Relaxed structures: HfSi6C7

In HfSi6C7, a fraction x of the Si atoms was replaced by Ge. Every composition used one cell of 14 atoms with 6 of these sites, and the atoms and the lattice relaxed.

HfSi6C7 (Imm2), relaxed in r2SCAN (VASP):
{"group": "Imm2", "cell": {"a": 3.133, "b": 22.374, "c": 4.405}, "sites": [["C", "2b", 0, 0.5, 0.938], ["C", "4d", 0, 0.0823, 0.0112], ["C", "4d", 0, 0.2167, 0.0051], ["C", "4d", 0, 0.3543, 0.0078], ["Hf", "2a", 0, 0, 0.7569], ["Si", "4d", 0, 0.1479, 0.7538], ["Si", "4d", 0, 0.285, 0.7533], ["Si", "4d", 0, 0.4224, 0.7463]]}

HfSi4Ge2C7 (Cm), relaxed in PBEsol (VASP):
{"group": "Cm", "cell": {"a": 23.134, "b": 3.176, "c": 4.459, "beta": 101.05}, "sites": [["C", "2a", 0.0031, 0.5, 0.5553], ["C", "2a", 0.0803, 0, 0.0641], ["C", "2a", 0.1462, 0.5, 0.6577], ["C", "2a", 0.2187, 0, 0.206], ["C", "2a", 0.283, 0.5, 0.7725], ["C", "2a", 0.3514, 0, 0.3357], ["C", "2a", 0.4176, 0.5, 0.9237], ["Ge", "2a", 0.1481, 0, 0.3992], ["Ge", "2a", 0.4224, 0, 0.6734], ["Hf", "2a", 0.0005, 0, 0.2437], ["Si", "2a", 0.0773, 0.5, 0.8328], ["Si", "2a", 0.216, 0.5, 0.9627], ["Si", "2a", 0.2846, 0, 0.5291], ["Si", "2a", 0.3505, 0.5, 0.0942]]}

HfSi3Ge3C7 (Cm), relaxed in PBEsol (VASP):
{"group": "Cm", "cell": {"a": 23.373, "b": 3.196, "c": 4.473, "beta": 101.03}, "sites": [["C", "2a", 0.0006, 0.5, 0.4535], ["C", "2a", 0.0822, 0, 0.0759], ["C", "2a", 0.1491, 0.5, 0.6655], ["C", "2a", 0.2141, 0, 0.2278], ["C", "2a", 0.2831, 0.5, 0.7724], ["C", "2a", 0.3533, 0, 0.3735], ["C", "2a", 0.4175, 0.5, 0.9135], ["Ge", "2a", 0.0789, 0.5, 0.326], ["Ge", "2a", 0.284, 0, 0.0356], ["Ge", "2a", 0.4222, 0, 0.17], ["Hf", "2a", 0.4999, 0.5, 0.758], ["Si", "2a", 0.1486, 0, 0.9038], ["Si", "2a", 0.2147, 0.5, 0.4685], ["Si", "2a", 0.3517, 0.5, 0.606]]}

HfSiGe5C7 (Cm), relaxed in PBEsol (VASP):
{"group": "Cm", "cell": {"a": 23.537, "b": 3.241, "c": 4.563, "beta": 101.18}, "sites": [["C", "2a", 0.0006, 0.5, 0.5417], ["C", "2a", 0.0794, 0, 0.0783], ["C", "2a", 0.1481, 0.5, 0.6486], ["C", "2a", 0.2161, 0, 0.1933], ["C", "2a", 0.281, 0.5, 0.7817], ["C", "2a", 0.3542, 0, 0.3507], ["C", "2a", 0.4204, 0.5, 0.9174], ["Ge", "2a", 0.077, 0.5, 0.8302], ["Ge", "2a", 0.1482, 0, 0.3955], ["Ge", "2a", 0.2838, 0, 0.5307], ["Ge", "2a", 0.352, 0.5, 0.0996], ["Ge", "2a", 0.4241, 0, 0.6764], ["Hf", "2a", 0.5, 0.5, 0.2459], ["Si", "2a", 0.2149, 0.5, 0.9599]]}

HfGe6C7 (Imm2), relaxed in PBEsol (VASP):
{"group": "Imm2", "cell": {"a": 3.263, "b": 23.169, "c": 4.605}, "sites": [["C", "2b", 0, 0.5, 0.0374], ["C", "4d", 0, 0.0787, 0.9946], ["C", "4d", 0, 0.2161, 0.9968], ["C", "4d", 0, 0.355, 0.9945], ["Ge", "4d", 0, 0.1465, 0.2475], ["Ge", "4d", 0, 0.2853, 0.2484], ["Ge", "4d", 0, 0.4245, 0.2514], ["Hf", "2a", 0, 0, 0.2461]]}
